Relaxed structures from a DFT study of interstitial P in YOF (R-3m)

They can include metastable forms and reference structures, such as a clean host or a free molecule. Learned potentials proposed many of the starting structures, and made any amorphous part.

A periodic cell (F22O22PY22, charge -3), relaxed in DD-RSH-CAM:
67
Lattice="7.5924 -6.5752 0 -7.5924 -2.1917 6.2998 -1.8981 -7.6711 -6.2998" pbc="T T T"
Y 3.768 -13.1 -4.555
Y -1.757 -9.696 -4.508
Y 1.858 -9.735 -4.533
Y -0.006 -6.498 -4.269
O 0.011 -11.004 -3.998
O 3.838 -10.969 -4.035
O -2.038 -7.52 -3.856
O 2.054 -7.469 -3.819
F -0.005 -8.691 -2.985
O 2.031 -9.86 -2.252
O 5.646 -9.855 -2.331
O 0.014 -12.992 -2.188
O -1.987 -9.881 -2.186
O -3.875 -6.572 -2.23
O -0.003 -6.411 -2.061
Y -3.786 -11.041 -1.76
Y 3.82 -10.984 -1.753
Y 0.038 -10.818 -1.777
Y -5.72 -7.756 -1.769
Y -1.889 -7.679 -1.714
Y 5.673 -7.695 -1.738
Y 1.888 -7.647 -1.699
Y 0.036 -4.263 -1.679
F -0.189 -2.267 -0.755
F -2.05 -12.131 -0.667
F 1.936 -11.969 -0.654
F 3.815 -8.73 -0.656
F -1.932 -5.441 -0.679
F 1.982 -5.38 -0.714
F -5.269 -12.345 -0.611
F -3.866 -8.716 -0.636
F 0.053 -8.745 -0.556
P -7.47 -10.512 0.311
F -1.663 -14.224 0.645
F -0.106 -11.016 0.594
F -5.876 -7.6 0.619
F -1.881 -7.652 0.667
F 1.956 -7.556 0.677
F 5.71 -7.589 0.679
F -3.728 -4.357 0.674
F 0.061 -4.398 0.662
F -3.804 -10.876 0.769
F 3.767 -4.453 0.78
Y -5.697 -5.508 1.636
Y -1.906 -12.047 1.71
Y -0.03 -8.707 1.708
Y 3.872 -8.745 1.694
Y -1.86 -5.417 1.672
Y -3.76 -8.741 1.756
Y 1.937 -5.476 1.803
O 1.867 -9.878 1.98
O -1.906 -9.864 2.249
O -3.802 -6.565 2.228
O -0.009 -6.532 2.227
O -1.807 -3.265 2.213
O 3.865 -6.572 2.312
O -7.579 -6.453 2.378
F 1.893 -7.635 3.612
O -0.17 -8.804 3.918
O -1.838 -5.527 3.858
O -5.623 -5.435 3.921
O -3.667 -2.335 3.885
O -3.698 -8.708 4.07
Y -5.759 -3.257 4.192
Y 0.028 -6.589 4.5
Y -3.753 -6.549 4.538
F -1.825 -7.527 5.667

A periodic cell (F22O22PY22, charge +2, atomic moments summing to 0.8 μB), relaxed in r2SCAN:
67
Lattice="7.5924 -6.5752 0 -7.5924 -2.1917 6.2998 -1.8981 -7.6711 -6.2998" pbc="T T T"
F 0.02 -8.826 -5.651
Y -1.861 -9.824 -4.584
Y 3.827 -13.179 -4.534
Y 1.867 -9.903 -4.538
O -0.024 -10.976 -3.967
O 3.789 -10.983 -4.014
O -1.866 -7.668 -4.029
O 1.861 -7.737 -4.018
O -5.68 -9.903 -2.298
O -1.915 -9.856 -2.298
O 1.877 -9.89 -2.288
O 5.671 -9.81 -2.339
O -3.764 -6.592 -2.259
O 0.007 -6.566 -2.302
O 0.074 -13.169 -2.217
O 3.656 -6.618 -2.248
Y -3.794 -10.933 -1.762
Y 3.777 -10.946 -1.769
Y -1.876 -7.685 -1.754
Y -0.041 -4.34 -1.821
Y -0.01 -10.955 -1.712
Y -5.622 -7.687 -1.707
Y 1.841 -7.731 -1.695
Y 5.669 -7.634 -1.733
Y -1.695 -14.283 -1.616
F -1.985 -12.108 -0.77
F -1.869 -5.381 -0.816
F -0.011 -2.157 -0.759
F -5.649 -12.148 -0.71
F 1.92 -12.046 -0.655
F -3.804 -8.84 -0.67
F -0.009 -8.792 -0.664
F 3.79 -8.824 -0.657
F -7.495 -8.785 -0.636
F 1.783 -5.533 -0.584
F -1.884 -7.565 0.545
F 0.077 -4.266 0.588
F -1.848 -14.246 0.685
F -3.822 -11.019 0.667
F -0.035 -10.981 0.677
F 1.906 -7.69 0.72
F 5.699 -7.702 0.686
F -3.765 -4.471 0.725
F -5.581 -7.633 0.778
F 3.744 -4.408 0.797
Y -1.697 -5.257 1.362
Y -1.918 -12.055 1.721
Y -3.887 -8.961 1.679
Y -7.579 -8.774 1.747
Y 3.786 -8.762 1.726
Y -0.023 -8.717 1.74
Y -5.747 -5.433 1.694
Y 1.952 -5.494 1.821
O 1.869 -9.874 2.28
O -1.931 -9.85 2.255
O -7.591 -6.56 2.256
O 3.832 -6.604 2.332
O 0.069 -6.461 2.295
O -1.864 -3.305 2.283
O -3.622 -6.641 2.401
P -2.237 -7.054 3.143
O -1.937 -5.655 3.913
O 0.046 -8.727 4.028
O -5.68 -5.523 3.982
Y -5.687 -3.304 4.558
Y -4.084 -6.667 4.914
F -1.943 -7.642 5.747

A periodic cell (F22O22PY22, atomic moments summing to 0.7 μB), relaxed in r2SCAN:
67
Lattice="7.5924 -6.5752 0 -7.5924 -2.1917 6.2998 -1.8981 -7.6711 -6.2998" pbc="T T T"
F 0.028 -8.762 -5.566
Y -1.914 -9.883 -4.572
Y 3.78 -13.201 -4.549
Y 1.898 -9.833 -4.524
O 3.772 -11.063 -4.019
O -0.011 -10.949 -3.992
O -1.9 -7.697 -3.978
O 1.845 -7.63 -4.039
F 3.847 -8.811 -2.888
O -0.024 -13.146 -2.262
O -1.934 -9.898 -2.272
O -3.852 -6.662 -2.295
O 0.035 -6.629 -2.27
O -5.7 -9.882 -2.227
O 1.755 -9.922 -2.219
O 5.848 -9.951 -2.116
Y 3.568 -11.082 -1.819
Y 1.936 -7.708 -1.807
Y -3.801 -10.976 -1.694
Y -0.082 -10.981 -1.69
Y -5.732 -7.703 -1.684
Y -1.91 -7.72 -1.72
Y 0.131 -4.512 -1.647
F 1.85 -12.112 -0.678
F -7.604 -8.769 -0.657
F -0.03 -8.758 -0.656
F -1.938 -5.678 -0.712
F 0.105 -2.035 -0.662
F -5.688 -12.054 -0.633
F -1.936 -12.063 -0.602
F -3.818 -8.782 -0.636
F 1.931 -5.554 -0.64
P -2.184 -3.149 -0.5
F 2.112 -7.859 0.528
F -1.906 -14.254 0.706
F -3.801 -10.966 0.71
F 0.004 -10.993 0.704
F -5.719 -7.654 0.726
F -1.918 -7.703 0.723
F 0.122 -4.442 0.729
F 3.789 -4.405 0.704
F 5.648 -7.561 0.787
F -3.953 -4.455 0.785
Y -7.636 -8.758 1.748
Y 0.043 -8.755 1.697
Y -1.907 -5.485 1.709
Y -1.973 -12.033 1.797
Y -3.809 -8.781 1.77
Y -5.738 -5.507 1.79
Y 1.924 -5.455 1.766
Y 3.769 -8.787 1.859
O 0.039 -6.585 2.245
O -1.805 -9.821 2.263
O -3.796 -6.577 2.311
O 1.875 -9.87 2.364
O -7.658 -6.571 2.372
O 3.739 -6.609 2.351
O -1.924 -3.293 2.356
O 0.026 -8.696 3.993
O -1.874 -5.478 3.998
O -3.805 -8.633 4.065
O -5.689 -5.499 4.06
Y -1.909 -9.641 4.459
Y 0.009 -6.553 4.569
Y -3.777 -6.514 4.595
Y -5.714 -3.277 4.612
F -1.879 -7.629 5.621

A periodic cell (F22O22PY22, atomic moments summing to 0.7 μB), relaxed in r2SCAN:
67
Lattice="7.5924 -6.5752 0 -7.5924 -2.1917 6.2998 -1.8981 -7.6711 -6.2998" pbc="T T T"
F 0.007 -8.735 -5.631
Y 3.783 -13.129 -4.611
Y -1.928 -9.821 -4.622
Y 1.912 -9.806 -4.588
O 0.019 -10.913 -4.061
O -1.911 -7.621 -4.085
O 3.789 -10.95 -4.031
O 1.895 -7.638 -4.021
O -0.065 -13.148 -2.369
O -1.927 -9.836 -2.386
O -3.844 -6.588 -2.351
O -0.03 -6.569 -2.365
O 5.709 -9.857 -2.327
O 1.889 -9.844 -2.33
O 3.718 -6.625 -2.261
O -5.658 -9.776 -2.242
Y -1.933 -7.649 -1.872
Y -0.028 -10.953 -1.804
Y 3.777 -10.926 -1.778
Y 5.666 -7.659 -1.77
Y -5.758 -7.608 -1.766
Y -3.778 -10.872 -1.703
Y 1.841 -7.676 -1.71
Y -0.015 -4.379 -1.739
F -0.067 -8.904 -0.803
F -2.052 -5.419 -0.789
F -5.713 -12.044 -0.711
F -1.881 -11.995 -0.704
F 1.858 -12.037 -0.732
F 3.847 -8.799 -0.729
F -7.629 -8.72 -0.716
F 2.027 -5.377 -0.724
F -0.008 -2.148 -0.717
F -3.512 -8.635 -0.509
P -0.275 -6.719 0.487
F -1.938 -14.23 0.581
F -5.691 -7.696 0.612
F 3.863 -4.315 0.649
F 0.016 -10.976 0.686
F -3.846 -10.938 0.651
F 2.005 -7.838 0.653
F 5.676 -7.644 0.653
F -3.855 -4.343 0.683
F -0.066 -4.193 0.692
Y 2.019 -5.359 1.625
Y -1.917 -12.113 1.692
Y -7.575 -8.751 1.676
Y 3.779 -8.723 1.739
Y -5.761 -5.473 1.717
Y -3.796 -8.758 1.805
Y -2.113 -5.352 1.821
Y -0.023 -8.984 1.851
O 0.155 -6.492 2.111
O -1.936 -9.988 2.223
O -3.928 -6.525 2.228
O 3.781 -6.526 2.239
O 1.939 -9.893 2.345
O -7.614 -6.596 2.254
O -1.954 -3.211 2.298
F -1.848 -7.611 2.911
O 0.071 -8.811 4.04
O -5.719 -5.489 3.999
O -1.895 -5.337 4.032
Y -3.77 -6.592 4.506
Y -0.075 -6.61 4.504
Y -5.655 -3.307 4.592
F -1.919 -7.664 5.588

A periodic cell (F22O22PY22, charge -2, atomic moments summing to 0.5 μB), relaxed in r2SCAN:
67
Lattice="7.5924 -6.5752 0 -7.5924 -2.1917 6.2998 -1.8981 -7.6711 -6.2998" pbc="T T T"
F 0.057 -8.783 -5.618
Y 3.725 -13.081 -4.647
Y -1.865 -9.916 -4.606
Y 1.87 -9.788 -4.469
O -1.966 -7.614 -4.335
O 0.041 -11.048 -4.045
O 3.769 -10.905 -4.039
F 0.004 -8.743 -3.006
O -2.016 -9.909 -2.374
O -3.83 -6.512 -2.396
O -0.059 -6.399 -2.39
O 5.706 -9.858 -2.295
O -5.661 -9.848 -2.267
O 0.04 -13.103 -2.238
O 1.963 -9.888 -2.161
Y -1.989 -7.657 -2.151
O 3.68 -6.639 -2.227
Y -0.023 -10.904 -1.774
Y 1.761 -7.655 -1.761
Y -3.798 -10.923 -1.698
Y 3.839 -10.935 -1.696
Y -5.68 -7.64 -1.724
Y 5.667 -7.635 -1.706
Y -0.007 -4.346 -1.727
F 1.93 -12.106 -0.673
F 3.859 -8.771 -0.677
F -3.824 -8.704 -0.732
F -5.634 -12.061 -0.596
F -1.812 -11.961 -0.645
F -7.493 -8.715 -0.64
F 1.847 -5.566 -0.645
F -1.916 -5.308 -0.64
F 0.016 -2.268 -0.63
P -1.158 -7.949 0.191
F -1.887 -14.162 0.647
F 0.178 -10.792 0.634
F 3.784 -4.4 0.627
F -3.735 -10.893 0.681
F 1.923 -7.834 0.693
F -5.633 -7.658 0.714
F 5.665 -7.722 0.677
F -3.857 -4.356 0.663
F 0.043 -4.436 0.724
Y -1.891 -12.062 1.731
Y -7.523 -8.755 1.699
Y 3.845 -8.814 1.732
Y -5.656 -5.481 1.717
Y 1.946 -5.515 1.724
Y -3.637 -8.732 1.78
Y -1.8 -5.581 1.802
Y 0.16 -8.869 2.112
O -5.578 -9.79 2.247
O -7.565 -6.504 2.229
O -3.792 -6.519 2.245
O -1.893 -3.349 2.245
O 3.81 -6.601 2.287
O -1.82 -9.996 2.362
O 2.035 -9.947 2.442
O 0.188 -6.558 2.409
F -1.85 -7.709 3.244
O -5.631 -5.549 4.072
O -1.849 -5.381 4.104
O 0.16 -8.849 4.304
Y -3.71 -6.637 4.519
Y 0.006 -6.574 4.606
Y -5.561 -3.375 4.677
F -1.903 -7.681 5.691
